Relaxed structures: CoPd5

Hydrostatic pressure was applied to CoPd5. The atoms and the lattice relaxed at each pressure.

CoPd5 (Cmmm), at 2.5 GPa, spin-polarized, relaxed in r2SCAN (VASP):
{"group": "Cmmm", "cell": {"a": 3.834, "b": 11.579, "c": 3.862}, "sites": [["Co", "2a", 0, 0, 0], ["Pd", "2c", 0, 0.5, 0.5], ["Pd", "4i", 0, 0.3382, 0], ["Pd", "4j", 0, 0.1639, 0.5]]}

CoPd5 (Cmmm), at 2.5 GPa, spin-polarized, relaxed in PBEsol (VASP):
{"group": "Cmmm", "cell": {"a": 3.793, "b": 11.439, "c": 3.824}, "sites": [["Co", "2a", 0, 0, 0], ["Pd", "2c", 0, 0.5, 0.5], ["Pd", "4i", 0, 0.3377, 0], ["Pd", "4j", 0, 0.1634, 0.5]]}

CoPd5 (Cmmm), at 5 GPa, spin-polarized, relaxed in r2SCAN (VASP):
{"group": "Cmmm", "cell": {"a": 3.819, "b": 11.532, "c": 3.846}, "sites": [["Co", "2a", 0, 0, 0], ["Pd", "2c", 0, 0.5, 0.5], ["Pd", "4i", 0, 0.3381, 0], ["Pd", "4j", 0, 0.1639, 0.5]]}

CoPd5 (Cmmm), at 5 GPa, spin-polarized, relaxed in PBEsol (VASP):
{"group": "Cmmm", "cell": {"a": 3.778, "b": 11.398, "c": 3.81}, "sites": [["Co", "2a", 0, 0, 0], ["Pd", "2c", 0, 0.5, 0.5], ["Pd", "4i", 0, 0.3377, 0], ["Pd", "4j", 0, 0.1635, 0.5]]}

CoPd5 (Cmmm), at 7.5 GPa, spin-polarized, relaxed in r2SCAN (VASP):
{"group": "Cmmm", "cell": {"a": 3.804, "b": 11.488, "c": 3.831}, "sites": [["Co", "2a", 0, 0, 0], ["Pd", "2c", 0, 0.5, 0.5], ["Pd", "4i", 0, 0.338, 0], ["Pd", "4j", 0, 0.1639, 0.5]]}

CoPd5 (Cmmm), at 7.5 GPa, spin-polarized, relaxed in PBEsol (VASP):
{"group": "Cmmm", "cell": {"a": 3.765, "b": 11.358, "c": 3.796}, "sites": [["Co", "2a", 0, 0, 0], ["Pd", "2c", 0, 0.5, 0.5], ["Pd", "4i", 0, 0.3376, 0], ["Pd", "4j", 0, 0.1635, 0.5]]}
